Relaxed structures: Ga6As5Sb

One point defect at a time was put into Ga6As5Sb: As vacancy (site 1 of 5); Sb-on-As antisite (site 3 of 5); As vacancy (site 5 of 5). The perfect cell has 24 atoms. Its lattice was held, and the atoms relaxed.

Ga6As5Sb (P1), relaxed in r2SCAN (VASP):
24
Lattice="-2.346 -4.0653 6.637 2.346 -4.0653 -6.637 10.5557 -2.0327 -0.0005" pbc="T T T"
Ga 2.365 -4.065 -6.618
Sb 5.871 -6.095 -4.147
As 2.309 -4.065 -4.14
Ga 8.327 -6.099 -3.269
Ga 4.582 -4.063 -3.253
As 1.153 -6.098 -0.861
As 1.153 -2.032 -0.861
As 4.686 -8.131 -0.829
As 8.239 -6.099 -0.801
As 4.686 -4.066 -0.829
As 8.239 -2.033 -0.801
Ga 3.499 -6.099 -0.104
Ga 3.499 -2.034 -0.104
Ga 7.041 -8.132 -0.01
Ga 0.019 -4.065 0.019
Ga 7.041 -4.067 -0.01
As 7.069 -8.131 2.478
Sb 3.525 -6.095 2.49
As -0.037 -4.065 2.497
As 7.069 -4.066 2.478
Ga 9.368 -8.132 3.299
Ga 9.368 -4.066 3.299
Ga 5.981 -6.099 3.368
Ga 2.236 -4.063 3.384

Ga6As5Sb (P1), relaxed in PBEsol (GPAW):
24
Lattice="-2.3525 -4.0761 6.6565 2.3525 -4.0761 -6.6565 10.5851 -2.038 -0.0003" pbc="T T T"
Ga 2.373 -4.076 -6.641
Sb 5.892 -6.114 -4.16
As 2.316 -4.075 -4.156
Ga 8.346 -6.115 -3.276
Ga 4.597 -4.076 -3.262
As 1.155 -6.114 -0.865
As 1.155 -2.038 -0.865
As 4.702 -8.152 -0.827
As 8.261 -6.114 -0.801
As 4.702 -4.076 -0.827
As 8.261 -2.038 -0.801
Ga 3.506 -6.114 -0.098
Ga 3.506 -2.038 -0.098
Ga 7.061 -8.152 -0.011
Ga 0.02 -4.076 0.016
Ga 7.061 -4.076 -0.011
As 7.085 -8.153 2.483
Sb 3.54 -6.114 2.496
As -0.036 -4.075 2.5
As 7.085 -4.077 2.483
Ga 9.393 -8.152 3.308
Ga 9.393 -4.076 3.308
Ga 5.994 -6.115 3.38
Ga 2.244 -4.076 3.395

A neutral As vacancy (site 1 of 5) in Ga6As5Sb (P1), 24-atom cell, relaxed in r2SCAN (VASP):
23
Lattice="-2.346 -4.0653 6.637 2.346 -4.0653 -6.637 10.5557 -2.0327 -0.0005" pbc="T T T"
Ga 2.366 -4.075 -6.532
Sb 6.095 -6.174 -4.111
As 2.244 -4.108 -4.073
As 9.429 -4.094 -4.12
Ga 8.724 -6.404 -3.32
Ga 4.631 -4.146 -3.323
Ga 11.226 -8.006 -3.25
As 4.639 -4.078 -0.879
As 4.676 -8.128 -0.842
As 8.286 -6.161 -0.827
As 1.079 -6.066 -0.768
As 1.155 -2.022 -0.827
Ga 7.047 -4.096 -0.533
Ga 3.473 -6.121 -0.096
Ga 3.504 -2.019 -0.064
Ga 7.007 -8.126 0.04
Ga 0.01 -4.014 0.145
Sb 3.54 -6.065 2.506
As -0.175 -3.897 2.595
Ga -1.149 -6.051 3.301
Ga 6.116 -6.007 3.34
Ga 2.181 -4.001 3.359
As 5.907 -6.069 5.842

A neutral As vacancy (site 1 of 5) in Ga6As5Sb (P1), 24-atom cell, relaxed in PBEsol (GPAW):
23
Lattice="-2.3525 -4.0761 6.6565 2.3525 -4.0761 -6.6565 10.5851 -2.038 -0.0003" pbc="T T T"
Ga 2.371 -4.092 -6.55
Sb 6.136 -6.186 -4.114
As 2.245 -4.135 -4.081
As 9.435 -4.11 -4.119
Ga 11.221 -8.028 -3.267
Ga 8.773 -6.454 -3.334
Ga 4.645 -4.157 -3.33
As 4.649 -4.087 -0.873
As 4.691 -8.151 -0.845
As 8.31 -6.19 -0.839
As 1.078 -6.087 -0.775
As 1.155 -2.033 -0.836
Ga 7.072 -4.106 -0.545
Ga 3.477 -6.141 -0.084
Ga 3.506 -2.02 -0.05
Ga 7.026 -8.151 0.053
Ga 0.009 -4.03 0.147
Sb 3.564 -6.076 2.52
As -0.187 -3.892 2.607
Ga -1.153 -6.069 3.3
Ga 6.162 -5.976 3.333
Ga 2.184 -4.001 3.363
As 5.928 -6.074 5.847

A neutral Sb-on-As antisite (site 3 of 5) in Ga6As5Sb (P1), 24-atom cell, relaxed in r2SCAN (VASP):
24
Lattice="-2.346 -4.0653 6.637 2.346 -4.0653 -6.637 10.5557 -2.0327 -0.0005" pbc="T T T"
Ga 2.488 -4.069 -6.571
Sb 5.865 -6.098 -4.145
As 2.34 -4.064 -4.109
Ga 8.315 -6.098 -3.274
Ga 4.602 -4.066 -3.218
As 1.146 -6.081 -0.874
As 1.183 -2.048 -0.862
As 4.649 -8.111 -0.827
As 8.233 -6.098 -0.803
As 4.679 -4.086 -0.805
Sb 8.245 -2.032 -0.801
Ga 3.456 -6.089 -0.118
Ga 3.516 -2.043 -0.101
Ga 6.977 -8.052 0.011
Ga 0.01 -4.061 0.022
Ga 6.994 -4.144 0.018
As 7.07 -8.134 2.47
Sb 3.51 -6.102 2.468
As -0.033 -4.065 2.496
As 7.073 -4.06 2.471
Ga 9.372 -8.127 3.293
Ga 5.985 -6.096 3.26
Ga 9.371 -4.068 3.287
Ga 2.241 -4.07 3.387

A neutral Sb-on-As antisite (site 3 of 5) in Ga6As5Sb (P1), 24-atom cell, relaxed in PBEsol (GPAW):
24
Lattice="-2.3525 -4.0761 6.6565 2.3525 -4.0761 -6.6565 10.5851 -2.038 -0.0003" pbc="T T T"
Ga 2.49 -4.081 -6.593
Sb 5.885 -6.113 -4.158
As 2.345 -4.075 -4.124
Ga 8.332 -6.114 -3.282
Ga 4.621 -4.076 -3.235
As 1.144 -6.098 -0.879
As 1.186 -2.054 -0.865
As 4.665 -8.132 -0.826
As 8.258 -6.115 -0.804
As 4.695 -4.095 -0.807
Sb 8.268 -2.038 -0.802
Ga 3.464 -6.103 -0.112
Ga 3.526 -2.048 -0.094
Ga 7 -8.078 0.01
Ga 7.017 -4.151 0.018
Ga 0.013 -4.072 0.022
As 7.087 -8.158 2.477
Sb 3.521 -6.117 2.474
As -0.031 -4.075 2.502
As 7.087 -4.07 2.479
Ga 9.398 -8.148 3.303
Ga 5.993 -6.115 3.276
Ga 9.395 -4.079 3.296
Ga 2.254 -4.079 3.395

A neutral As vacancy (site 5 of 5) in Ga6As5Sb (P1), 24-atom cell, relaxed in r2SCAN (VASP):
23
Lattice="-2.346 -4.0653 6.637 2.346 -4.0653 -6.637 10.5557 -2.0327 -0.0005" pbc="T T T"
Ga 2.373 -4.033 -6.555
Sb 5.878 -6.064 -4.449
As 2.347 -4.044 -4.09
As 9.585 -4.063 -4.007
Ga 8.308 -6.076 -3.348
Ga 4.651 -4.132 -3.291
Ga 1.384 -2.018 -2.957
As 4.659 -8.13 -0.867
As 1.185 -6.101 -0.863
As 4.642 -4.004 -0.876
As 8.146 -6.102 -0.837
As 8.253 -2.038 -0.774
Ga 3.122 -1.969 -0.515
Ga 3.565 -6.065 -0.114
Ga 6.994 -4.035 0.005
Ga 7.037 -8.158 0.093
Ga 10.36 -6.404 0.166
Sb 3.544 -6.101 2.487
As 7.062 -4.075 2.487
As 0.01 -4.05 2.569
Ga 2.357 -3.971 3.337
Ga 9.366 -4.035 3.278
Ga 5.998 -6.126 3.385

A neutral As vacancy (site 5 of 5) in Ga6As5Sb (P1), 24-atom cell, relaxed in PBEsol (GPAW):
23
Lattice="-2.3525 -4.0761 6.6565 2.3525 -4.0761 -6.6565 10.5851 -2.038 -0.0003" pbc="T T T"
Sb 5.905 -6.056 -4.469
As 2.364 -4.054 -4.125
As 9.606 -4.073 -4.034
Ga 11.747 -8.109 -3.363
Ga 8.329 -6.095 -3.36
Ga 4.653 -4.147 -3.247
Ga 1.372 -2.021 -3.031
As 4.67 -8.159 -0.852
As 1.197 -6.137 -0.865
As 8.148 -6.117 -0.845
As 4.621 -3.944 -0.824
As 8.325 -2.06 -0.761
Ga 2.998 -1.905 -0.511
Ga 3.585 -6.061 -0.111
Ga 7.006 -4.03 0.009
Ga 0.142 -0.096 0.032
Ga 7.073 -8.201 0.085
Ga 10.38 -6.442 0.158
Sb 3.551 -6.127 2.494
As 7.076 -4.094 2.499
As 0.027 -4.048 2.573
Ga 6.001 -6.149 3.41
Ga 2.384 -3.967 3.361
